Relaxed structures: W2C

In W2C, every W atom was replaced by Ti or V. Each began in the structure of W2C, and the atoms and the lattice relaxed within its symmetry.

W2C (P-31m), relaxed in optPBE-vdW (VASP):
{"group": "P-31m", "cell": {"a": 5.272, "c": 4.777}, "sites": [["C", "1a", 0, 0, 0], ["C", "2d", "1/3", "2/3", 0.5], ["W", "6k", 0, 0.3327, 0.2467]]}

Ti2C (P-31m), relaxed in r2SCAN (our DFT code):
{"group": "P-31m", "cell": {"a": 5.236, "c": 4.925}, "sites": [["C", "1a", 0, 0, 0], ["C", "2d", "1/3", "2/3", 0.5], ["Ti", "6k", 0, 0.3334, 0.2552]]}

Ti2C (P-31m), relaxed in PBEsol (our DFT code):
{"group": "P-31m", "cell": {"a": 5.192, "c": 4.897}, "sites": [["C", "1a", 0, 0, 0], ["C", "2d", "1/3", "2/3", 0.5], ["Ti", "6k", 0, 0.3336, 0.2551]]}

Ti2C (P-31m), relaxed in optPBE-vdW (VASP):
{"group": "P-31m", "cell": {"a": 5.262, "c": 4.941}, "sites": [["C", "1a", 0, 0, 0], ["C", "2d", "1/3", "2/3", 0.5], ["Ti", "6k", 0, 0.3335, 0.255]]}

Ti2C (P-31m), relaxed in rSCAN (VASP):
{"group": "P-31m", "cell": {"a": 5.237, "c": 4.93}, "sites": [["C", "1a", 0, 0, 0], ["C", "2d", "1/3", "2/3", 0.5], ["Ti", "6k", 0, 0.3332, 0.2551]]}

V2C (P-31m), relaxed in PBEsol (our DFT code):
{"group": "P-31m", "cell": {"a": 4.956, "c": 4.493}, "sites": [["C", "1a", 0, 0, 0], ["C", "2d", "1/3", "2/3", 0.5], ["V", "6k", 0, 0.3399, 0.2464]]}

V2C (P-31m), relaxed in optPBE-vdW (VASP):
{"group": "P-31m", "cell": {"a": 5.025, "c": 4.535}, "sites": [["C", "1a", 0, 0, 0], ["C", "2d", "1/3", "2/3", 0.5], ["V", "6k", 0, 0.341, 0.2448]]}

V2C (P-31m), relaxed in rSCAN (VASP):
{"group": "P-31m", "cell": {"a": 4.991, "c": 4.498}, "sites": [["C", "1a", 0, 0, 0], ["C", "2d", "1/3", "2/3", 0.5], ["V", "6k", 0, 0.3416, 0.2446]]}

Ti2C (P-31m), held on the lattice of W2C, relaxed in r2SCAN (our DFT code):
{"group": "P-31m", "cell": {"a": 5.23, "c": 4.737}, "sites": [["C", "1a", 0, 0, 0], ["C", "2d", "1/3", "2/3", 0.5], ["Ti", "6k", 0, 0.3337, 0.2543]]}

Ti2C (P-31m), held on the lattice of W2C, relaxed in PBEsol (our DFT code):
{"group": "P-31m", "cell": {"a": 5.204, "c": 4.731}, "sites": [["C", "1a", 0, 0, 0], ["C", "2d", "1/3", "2/3", 0.5], ["Ti", "6k", 0, 0.3338, 0.2542]]}

Ti2C (P-31m), held on the lattice of W2C, relaxed in optPBE-vdW (VASP):
{"group": "P-31m", "cell": {"a": 5.272, "c": 4.777}, "sites": [["C", "1a", 0, 0, 0], ["C", "2d", "1/3", "2/3", 0.5], ["Ti", "6k", 0, 0.3337, 0.2542]]}

Ti2C (P-31m), held on the lattice of W2C, relaxed in rSCAN (VASP):
{"group": "P-31m", "cell": {"a": 5.236, "c": 4.736}, "sites": [["C", "1a", 0, 0, 0], ["C", "2d", "1/3", "2/3", 0.5], ["Ti", "6k", 0, 0.3338, 0.2543]]}
